Relaxed structures from a DFT study of interstitial Na in Ga2O3 (C2/m)

They can include metastable forms and reference structures, such as a clean host or a free molecule. Learned potentials proposed many of the starting structures, and made any amorphous part.

A periodic cell (Ga32NaO48, charge +1), relaxed in r2SCAN:
81
Lattice="7.5168 1.5199 -5.6385 -6.1282 7.5993 -0.0024 4.7396 7.5993 5.6432" pbc="T T T"
O 3.428 6.089 -5.292
Ga 5.271 3.002 -4.608
Ga 5.278 6.096 -4.608
O 7.165 2.953 -4.366
O 1.09 7.55 -4.302
Ga 8.013 4.537 -4.111
Ga 2.112 6.056 -3.959
Ga 2.073 9.077 -3.999
O 4.918 1.476 -3.466
O 4.978 4.547 -3.46
O 4.917 7.619 -3.447
O 8.188 4.531 -2.251
Na 4.023 12.179 -2.342
O 2.608 3.053 -2.166
O 2.596 6.079 -2.192
O 8.686 7.528 -2.224
O 2.519 9.119 -2.221
Ga 5.431 4.524 -1.681
Ga -0.696 6.054 -1.694
Ga 5.349 7.579 -1.677
Ga -0.778 9.051 -1.692
Ga 5.648 10.552 -1.579
O 0.316 4.55 -1.396
O 0.285 7.575 -1.4
O 6.311 6.088 -1.304
O 6.488 8.997 -1.343
O 0.181 10.557 -1.323
O 6.477 12.177 -1.337
Ga 8.385 9.065 -1.065
Ga 2.205 1.542 -1.007
Ga 2.217 4.567 -1.014
Ga 8.196 6.096 -1.022
Ga 2.183 7.593 -1.045
Ga 2.069 10.582 -1.032
O 4.107 10.676 -0.467
O 4.118 13.625 -0.463
O -2.019 6.099 -0.367
O 10.222 9.079 -0.382
O 4.101 4.56 -0.334
O 4.062 7.627 -0.346
O -2.044 9.123 -0.32
O 2.037 9.121 0.342
O 2.045 12.157 0.315
O 2.038 3.048 0.448
O 2.051 6.067 0.368
O -4.068 7.637 0.379
O 8.182 7.563 0.352
O 8.161 10.62 0.35
Ga 3.927 9.122 1.018
Ga -2.083 10.657 0.989
Ga 3.952 12.148 0.985
Ga 3.926 15.161 1.023
Ga 3.951 6.095 1.057
Ga -2.186 7.619 1.065
O -0.351 4.605 1.294
O 5.86 6.114 1.414
O -0.279 7.603 1.372
O 5.837 9.145 1.363
O -0.22 10.665 1.391
O 5.85 12.142 1.379
Ga 0.695 6.075 1.646
Ga 6.851 7.637 1.675
Ga 0.721 9.118 1.662
Ga 6.86 10.64 1.705
Ga 0.748 12.2 1.668
O 3.547 10.644 2.149
O 3.558 7.617 2.204
O 3.57 13.642 2.167
O 3.71 4.581 2.258
O -2.414 9.138 2.263
O 1.163 9.096 3.444
O 1.195 12.187 3.448
O 1.244 15.259 3.437
Ga 4.026 10.664 3.922
Ga 4.045 7.671 3.965
Ga -1.871 12.285 4.054
O 5.055 9.175 4.241
O -0.997 13.82 4.3
Ga 0.862 10.643 4.591
Ga 0.894 13.737 4.591
O 2.716 10.633 5.263

A periodic cell (Ga64NaO96, charge +1), relaxed in r2SCAN:
161
Lattice="0 -12.1589 0 10.8679 0 5.6456 -2.7772 -6.0795 11.2817" pbc="T T T"
O -0.287 -4.558 1.382
O -0.287 -1.539 1.38
Ga 0.507 -9.129 1.542
Ga 0.702 -12.181 1.659
Ga 0.703 -6.076 1.66
Ga 0.721 -3.049 1.661
O 3.562 -4.56 2.198
O 3.562 -1.524 2.2
O 3.699 -10.648 2.256
O 3.707 -7.59 2.256
Na 2.642 -9.111 3.288
O 1.14 -12.145 3.439
O 0.678 -9.13 3.402
O 1.142 -6.115 3.44
O 1.191 -3.049 3.437
Ga 4.026 -4.523 3.967
Ga 4.026 -1.56 3.968
Ga 4.248 -10.748 4.055
Ga 4.253 -7.492 4.057
O 5.122 -12.28 4.298
O 5.083 -9.121 4.283
O 5.125 -5.959 4.3
O 5.056 -3.042 4.261
Ga 0.809 -13.69 4.589
Ga 7.018 -12.205 4.593
Ga 0.68 -10.682 4.628
Ga 6.995 -9.122 4.595
Ga 0.677 -7.572 4.635
Ga 7.02 -6.04 4.594
Ga 0.809 -4.567 4.589
Ga 6.971 -3.043 4.596
O 2.72 -10.601 5.178
O 2.724 -7.647 5.179
O 2.697 -13.672 5.274
O 8.853 -12.178 5.286
O 8.846 -9.124 5.284
O 8.855 -6.07 5.287
O 2.697 -4.578 5.273
O 8.86 -3.045 5.297
O 0.648 -12.152 5.998
O 6.776 -10.654 5.99
O 0.643 -9.122 5.982
O 6.776 -7.596 5.99
O 0.647 -6.098 6
O 6.799 -4.546 5.998
O 0.647 -3.046 5.996
O 6.798 -1.544 5.997
Ga 2.557 -9.124 6.64
Ga 2.541 -12.163 6.666
Ga 8.626 -10.669 6.69
Ga 8.627 -7.584 6.69
Ga 2.54 -6.087 6.667
Ga 8.676 -4.55 6.693
Ga 2.532 -3.047 6.684
Ga 8.674 -1.544 6.693
O -1.677 -13.687 7.027
O 4.448 -12.161 6.989
O 10.522 -10.711 6.951
O -1.676 -10.643 7.043
O 4.46 -9.127 7.001
O -1.677 -7.6 7.044
O 10.523 -7.546 6.955
O 4.447 -6.094 6.989
O -1.678 -4.558 7.027
O 4.44 -3.048 7.001
Ga -0.675 -15.202 7.324
Ga 5.449 -13.688 7.29
Ga -0.685 -12.167 7.322
Ga 5.453 -10.648 7.315
Ga -0.682 -9.122 7.321
Ga 5.452 -7.606 7.315
Ga -0.687 -6.077 7.324
Ga 5.449 -4.568 7.29
O 2.168 -13.68 7.83
O 8.274 -12.189 7.839
O 2.192 -10.638 7.803
O 8.326 -9.127 7.837
O 2.192 -7.612 7.804
O 8.273 -6.064 7.84
O 2.167 -4.572 7.831
O 8.307 -3.048 7.859
O -0.202 -15.202 9.108
O 5.907 -13.682 9.069
O -0.189 -12.169 9.09
O 5.929 -10.646 9.083
O -0.176 -9.123 9.083
O 5.929 -7.605 9.083
O -0.188 -6.077 9.091
O 5.907 -4.57 9.07
Ga 2.656 -13.683 9.598
Ga 8.718 -12.207 9.614
Ga 2.649 -10.642 9.59
Ga 8.763 -9.13 9.619
Ga 2.648 -7.611 9.591
Ga 8.717 -6.051 9.614
Ga 2.655 -4.57 9.599
Ga 8.782 -3.05 9.629
O 3.642 -15.206 9.896
O 9.772 -13.688 9.914
O 3.643 -12.161 9.89
O 3.649 -9.126 9.886
O 3.642 -6.091 9.891
O 9.773 -4.57 9.913
O 9.667 -10.692 9.97
O 9.666 -7.566 9.97
Ga 5.557 -15.205 10.228
Ga 5.548 -12.166 10.241
Ga -0.554 -10.643 10.239
Ga 5.558 -9.125 10.245
Ga -0.554 -7.603 10.239
Ga 5.547 -6.085 10.241
Ga -0.566 -16.724 10.257
Ga -0.567 -13.68 10.257
O 1.332 -16.712 10.936
O 7.443 -15.206 10.93
O 1.333 -13.693 10.935
O 7.422 -12.183 10.945
O 1.331 -10.649 10.921
O 7.437 -9.125 10.941
O 1.33 -7.599 10.922
O 7.421 -6.068 10.946
O 5.391 -13.686 11.625
O 5.391 -10.643 11.633
O -0.724 -9.123 11.634
O 5.39 -7.606 11.634
O 5.39 -4.563 11.625
O -0.735 -15.201 11.727
O -0.717 -12.181 11.658
O -0.717 -6.065 11.658
Ga 1.257 -15.2 12.262
Ga 7.278 -13.685 12.326
Ga 1.176 -12.154 12.33
Ga 7.281 -10.643 12.332
Ga 1.162 -9.121 12.312
Ga 7.28 -7.605 12.332
Ga 1.173 -6.087 12.333
Ga 7.277 -4.564 12.327
O 3.118 -15.2 12.654
O 3.079 -12.15 12.66
O 3.06 -9.122 12.659
O 3.077 -6.092 12.661
Ga 4.084 -16.735 12.946
Ga 4.086 -13.665 12.946
Ga 4.072 -10.63 12.949
Ga 4.07 -7.612 12.948
O 6.9 -15.203 13.482
O 6.923 -12.168 13.494
O 6.935 -9.124 13.493
O 6.922 -6.079 13.494
O 4.524 -16.737 14.727
O 4.525 -13.664 14.728
O 4.586 -10.617 14.708
O 4.584 -7.626 14.708
Ga 7.393 -15.203 15.244
Ga 7.415 -12.162 15.262
Ga 7.408 -9.123 15.265
Ga 7.414 -6.085 15.262
O 8.402 -16.714 15.55
O 8.402 -13.692 15.552
O 8.411 -10.643 15.561
O 8.411 -7.602 15.561

A periodic cell (Ga32NaO48, charge +1), relaxed in HSE06:
81
Lattice="7.5168 1.5199 -5.6385 -6.1282 7.5993 -0.0024 4.7396 7.5993 5.6432" pbc="T T T"
O 3.432 6.087 -5.28
Ga 5.27 3.005 -4.605
Ga 5.277 6.098 -4.607
O 7.164 2.961 -4.356
O 1.098 7.56 -4.294
Ga 8.008 4.541 -4.104
Ga 2.106 6.061 -3.962
Ga 2.072 9.087 -3.998
O 4.94 1.475 -3.464
O 4.989 4.549 -3.461
O 4.943 7.622 -3.445
Na 4.026 12.179 -2.365
O 2.575 3.052 -2.165
O 8.198 4.534 -2.248
O 2.57 6.08 -2.19
O 8.662 7.526 -2.22
O 2.499 9.126 -2.218
Ga 5.417 4.531 -1.683
Ga -0.695 6.06 -1.695
Ga 5.361 7.583 -1.674
Ga -0.763 9.06 -1.691
Ga 5.649 10.552 -1.581
O 0.302 4.555 -1.395
O 0.279 7.579 -1.392
O 6.312 6.082 -1.318
O 6.487 9.003 -1.338
O 0.181 10.575 -1.332
O 6.479 12.173 -1.344
Ga 2.183 7.595 -1.051
Ga 8.387 9.066 -1.065
Ga 2.197 1.54 -1.009
Ga 2.202 4.569 -1.016
Ga 8.193 6.091 -1.015
Ga 2.068 10.589 -1.028
O 4.115 10.678 -0.471
O 4.127 13.625 -0.465
O -2.023 6.102 -0.375
O 4.065 7.625 -0.351
O 10.222 9.079 -0.387
O 4.092 4.555 -0.338
O -2.043 9.127 -0.331
O 2.039 9.129 0.346
O 2.043 12.158 0.326
O 2.05 6.068 0.374
O -4.068 7.637 0.385
O 8.183 7.556 0.357
O 8.167 10.618 0.363
O 2.028 3.047 0.451
Ga 3.937 9.119 1.022
Ga -2.085 10.654 0.975
Ga 3.962 12.149 0.982
Ga 3.934 15.162 1.026
Ga 3.95 6.091 1.06
Ga -2.184 7.62 1.064
O -0.351 4.604 1.297
O 5.863 6.106 1.401
O -0.273 7.604 1.368
O 5.848 9.136 1.365
O -0.222 10.658 1.379
O 5.86 12.144 1.376
Ga 0.69 6.073 1.647
Ga 6.848 7.627 1.675
Ga 0.719 9.116 1.665
Ga 6.853 10.637 1.701
Ga 0.74 12.191 1.67
O 3.577 10.642 2.149
O 3.582 7.614 2.203
O 3.592 13.644 2.164
O 3.726 4.579 2.259
O -2.4 9.137 2.261
O 1.148 9.096 3.444
O 1.17 12.185 3.447
O 1.216 15.254 3.439
Ga 4.032 10.661 3.927
Ga 4.049 7.661 3.969
Ga -1.868 12.278 4.054
O 5.044 9.166 4.246
O -1.001 13.811 4.306
Ga 0.865 10.642 4.595
Ga 0.892 13.733 4.59
O 2.711 10.634 5.251

A periodic cell (Ga32NaO48, net moment 1 μB), relaxed in HSE06:
81
Lattice="7.5168 1.5199 -5.6385 -6.1282 7.5993 -0.0024 4.7396 7.5993 5.6432" pbc="T T T"
O 3.419 6.118 -5.272
Ga 5.262 3.037 -4.612
Ga 5.252 6.131 -4.589
O 7.165 3.024 -4.31
O 0.993 7.46 -4.326
Ga 7.993 4.651 -4.078
Ga 1.864 8.993 -4.075
Ga 2.077 6.014 -3.985
O 4.953 1.494 -3.464
O 4.975 4.581 -3.459
O 4.977 7.671 -3.434
Na 3.491 10.617 -3.306
O 2.403 9.101 -2.278
O 2.401 12.14 -2.284
O 2.555 3.034 -2.166
O 2.546 6.063 -2.219
O 8.701 7.579 -2.209
Ga 5.404 4.563 -1.681
Ga -0.725 6.05 -1.692
Ga 5.432 7.606 -1.661
Ga -0.745 9.086 -1.69
Ga 5.626 10.658 -1.548
O 0.279 4.542 -1.382
O 6.4 6.076 -1.386
O 0.264 7.571 -1.423
O 0.22 10.619 -1.4
O 6.476 9.074 -1.314
O 6.477 12.237 -1.297
Ga 8.311 6.057 -1.083
Ga 2.176 7.588 -1.079
Ga 2.167 1.53 -0.997
Ga 2.191 4.556 -1.039
Ga 8.365 9.103 -1.047
Ga 2.085 10.624 -1.001
O 4.094 10.629 -0.462
O 4.087 4.553 -0.359
O -2.058 6.12 -0.37
O 4.074 7.61 -0.386
O 10.211 9.111 -0.371
O 4.063 13.64 -0.4
O -2.041 9.12 -0.342
O 2.062 6.054 0.33
O 2.029 9.121 0.318
O 2.037 12.153 0.309
O 8.145 7.577 0.355
O -4.13 7.652 0.446
O 8.152 10.643 0.373
O 2.011 3.001 0.454
Ga 3.941 6.084 1.036
Ga -2.069 7.586 1.001
Ga 3.918 9.111 1.002
Ga -2.072 10.689 1.011
Ga 3.924 12.137 0.994
Ga 3.841 15.145 1.034
O -0.366 4.681 1.326
O -0.186 7.595 1.3
O -0.184 10.706 1.315
O 5.844 6.1 1.378
O 5.818 9.123 1.382
O 5.816 12.109 1.384
Ga 0.771 6.095 1.658
Ga 6.821 7.62 1.68
Ga 0.708 9.149 1.666
Ga 6.834 10.615 1.701
Ga 0.765 12.221 1.675
O 3.624 4.553 2.202
O 3.549 7.6 2.175
O -2.072 9.144 2.234
O 3.539 10.626 2.152
O 3.513 13.622 2.185
O 1.137 9.13 3.443
O 1.186 12.202 3.45
O 1.149 15.234 3.461
Ga 4.017 7.619 3.946
Ga 4.01 10.639 3.927
Ga -2.078 12.192 3.981
O 5.008 9.134 4.249
O -1.1 13.718 4.273
Ga 0.854 10.672 4.59
Ga 0.803 13.717 4.6
O 2.7 10.659 5.268

A periodic cell (Ga32NaO48, charge +1), relaxed in DD-RSH-CAM:
81
Lattice="7.5168 1.5199 -5.6385 -6.1282 7.5993 -0.0024 4.7396 7.5993 5.6432" pbc="T T T"
O 3.442 6.085 -5.266
Ga 5.279 3.006 -4.608
Ga 5.286 6.1 -4.611
O 7.17 2.968 -4.356
O 1.104 7.564 -4.3
Ga 8.011 4.543 -4.093
Ga 2.099 6.063 -3.964
Ga 2.066 9.091 -3.999
O 4.978 1.478 -3.462
O 5.031 4.55 -3.463
O 4.985 7.623 -3.445
Na 4.033 12.178 -2.376
O 2.534 3.052 -2.163
O 8.216 4.535 -2.241
O 2.529 6.08 -2.187
O 8.623 7.531 -2.217
O 2.462 9.124 -2.214
Ga 5.423 4.534 -1.68
Ga -0.692 6.062 -1.693
Ga 5.375 7.584 -1.669
Ga -0.751 9.066 -1.686
Ga 5.647 10.559 -1.587
O 0.291 4.556 -1.387
O 0.272 7.58 -1.38
O 6.316 6.079 -1.316
O 6.478 9.013 -1.329
O 0.185 10.582 -1.329
O 6.475 12.172 -1.338
Ga 8.376 9.066 -1.058
Ga 2.189 1.538 -1.008
Ga 2.192 4.569 -1.014
Ga 8.195 6.092 -1.01
Ga 2.178 7.596 -1.046
Ga 2.07 10.59 -1.023
O 4.113 10.681 -0.479
O 4.125 13.623 -0.473
O -2.034 6.1 -0.387
O 4.06 7.624 -0.363
O 10.213 9.08 -0.396
O 4.083 4.551 -0.346
O -2.05 9.129 -0.341
O 2.047 12.16 0.335
O 2.054 6.068 0.384
O -4.064 7.636 0.393
O 8.19 7.554 0.366
O 2.046 9.132 0.356
O 8.177 10.62 0.377
O 2.028 3.045 0.456
Ga 3.944 9.114 1.019
Ga -2.084 10.653 0.968
Ga 3.969 12.148 0.977
Ga 3.94 15.166 1.025
Ga 3.952 6.089 1.056
Ga -2.18 7.621 1.058
O -0.344 4.6 1.293
O 5.866 6.102 1.389
O -0.269 7.605 1.36
O 5.855 9.133 1.358
O -0.22 10.657 1.366
O 5.868 12.145 1.367
Ga 0.682 6.073 1.646
Ga 6.84 7.623 1.673
Ga 0.712 9.116 1.664
Ga 6.846 10.637 1.697
Ga 0.731 12.187 1.667
O 3.617 10.64 2.145
O 3.619 7.61 2.201
O 3.629 13.645 2.16
O 3.744 4.572 2.253
O -2.383 9.141 2.255
O 1.107 9.096 3.447
O 1.128 12.185 3.449
O 1.176 15.25 3.441
Ga 4.039 10.658 3.929
Ga 4.054 7.655 3.973
Ga -1.87 12.268 4.049
O 5.035 9.161 4.257
O -1.012 13.801 4.313
Ga 0.858 10.642 4.602
Ga 0.88 13.732 4.595
O 2.703 10.635 5.239

A periodic cell (Ga32NaO48, net moment 1 μB), relaxed in DD-RSH-CAM:
81
Lattice="7.5168 1.5199 -5.6385 -6.1282 7.5993 -0.0024 4.7396 7.5993 5.6432" pbc="T T T"
O 3.427 6.116 -5.263
Ga 5.269 3.037 -4.622
Ga 5.262 6.129 -4.598
O 7.17 3.026 -4.316
O 1.003 7.471 -4.333
Ga 7.994 4.645 -4.071
Ga 1.864 9.002 -4.068
Ga 2.072 6.022 -3.988
O 4.997 1.496 -3.468
O 5.019 4.58 -3.464
O 5.018 7.666 -3.44
Na 3.486 10.618 -3.297
O 2.384 9.11 -2.272
O 2.381 12.134 -2.277
O 2.513 3.036 -2.161
O 2.506 6.067 -2.215
O 8.657 7.579 -2.207
Ga 5.411 4.563 -1.68
Ga -0.719 6.056 -1.691
Ga 5.438 7.605 -1.661
Ga -0.736 9.091 -1.689
Ga 5.625 10.655 -1.559
O 0.271 4.547 -1.375
O 6.397 6.075 -1.377
O 0.261 7.576 -1.41
O 0.22 10.622 -1.386
O 6.469 9.077 -1.309
O 6.47 12.23 -1.295
Ga 8.308 6.055 -1.076
Ga 2.174 7.592 -1.073
Ga 2.162 1.529 -0.992
Ga 2.184 4.561 -1.035
Ga 8.357 9.102 -1.039
Ga 2.087 10.625 -0.991
O 4.096 10.63 -0.466
O 4.081 4.549 -0.368
O -2.063 6.121 -0.379
O 4.071 7.61 -0.394
O -2.043 9.118 -0.352
O 10.203 9.113 -0.387
O 4.06 13.642 -0.408
O 2.066 6.055 0.341
O 2.036 9.124 0.327
O 2.042 12.153 0.321
O 8.154 7.577 0.368
O 8.158 10.642 0.388
O 2.011 2.998 0.462
O -4.13 7.654 0.456
Ga 3.946 6.083 1.031
Ga -2.072 7.586 0.994
Ga 3.926 9.111 0.999
Ga -2.074 10.687 1.005
Ga 3.93 12.138 0.99
Ga 3.852 15.148 1.027
O -0.357 4.672 1.315
O -0.191 7.595 1.297
O -0.189 10.699 1.31
O 5.851 6.097 1.366
O 5.829 9.122 1.375
O 5.825 12.116 1.374
Ga 0.759 6.093 1.653
Ga 6.818 7.617 1.679
Ga 0.7 9.145 1.664
Ga 6.826 10.619 1.699
Ga 0.753 12.213 1.671
O 3.582 10.627 2.15
O 3.662 4.553 2.197
O 3.592 7.599 2.172
O -2.085 9.143 2.226
O 3.555 13.626 2.18
O 1.092 9.128 3.446
O 1.146 12.198 3.451
O 1.111 15.232 3.466
Ga 4.026 7.616 3.948
Ga 4.018 10.64 3.93
Ga -2.073 12.187 3.981
O 5.001 9.133 4.258
O -1.106 13.713 4.281
Ga 0.846 10.669 4.596
Ga 0.797 13.713 4.603
O 2.691 10.658 5.252
